Computed properties of Ca2AlGeP (P21/m)

The starting structure is a calculated one from the Alexandria database (agm005000772).

How was it computed?
Our DFT code relaxed the cell in r2SCAN, with our DFT code's soft PAW datasets, plane waves to 500 eV, Gaussian smearing of 0.02 eV. A copy was also relaxed with PBEsol (our DFT code) and the machine-learned potential PET-OMat-S+D3(BJ).

Computing times, on virtual CPUs of a shared Intel Xeon server
Method | k-points | One run
r2SCAN (our DFT code) | 4×6×3 | 68 s on 1 CPU
r2SCAN (VASP) | 4×6×3 | not given
PBEsol (our DFT code) | 4×6×3 | 49 s on 1 CPU
r2SCAN+SOC (our DFT code) | 4×6×3 | 87 s on 2 CPUs
HSE06 (our DFT code) | 2×3×2 | 60 s on 1 CPU
PET-OMat-S+D3(BJ) | n/a | under 1 s on 1 CPU
One run is the wall time to compute the 10-atom cell from scratch, at fixed geometry with those k-points, plus any analysis of its bands, orbitals and charges, which differs between methods. Semilocal runs correct the energies, forces and stresses of HSE06 (our DFT code) for a coarse k-mesh, and a single run's time leaves them out.

The formation energy's elemental references include orthorhombic P.

Where are the atoms?
Monoclinic, P21/m (No. 11), with a = 6.619 Å, b = 4.223 Å, c = 8.526 Å, β = 94.5°
Al 2e (0.478, 1/4, 0.364)
P 2e (0.231, 1/4, 0.140)
Ca 2e (0.145, 3/4, 0.353), 2e (0.761, 1/4, 0.085)
Ge 2e (0.301, 1/4, 0.626)

What is known of its stability?
At 0 K, PBEsol finds no imaginary vibration at the zone centre.

What does the calculation predict?
Property | r2SCAN | PBEsol | PET-OMat-S+D3(BJ)
Formation energy (eV/atom) | −0.896 | −0.781 | −0.790
Bulk modulus (GPa) | n/a | 53 | 53
Shear modulus (GPa) | n/a | 26 | 28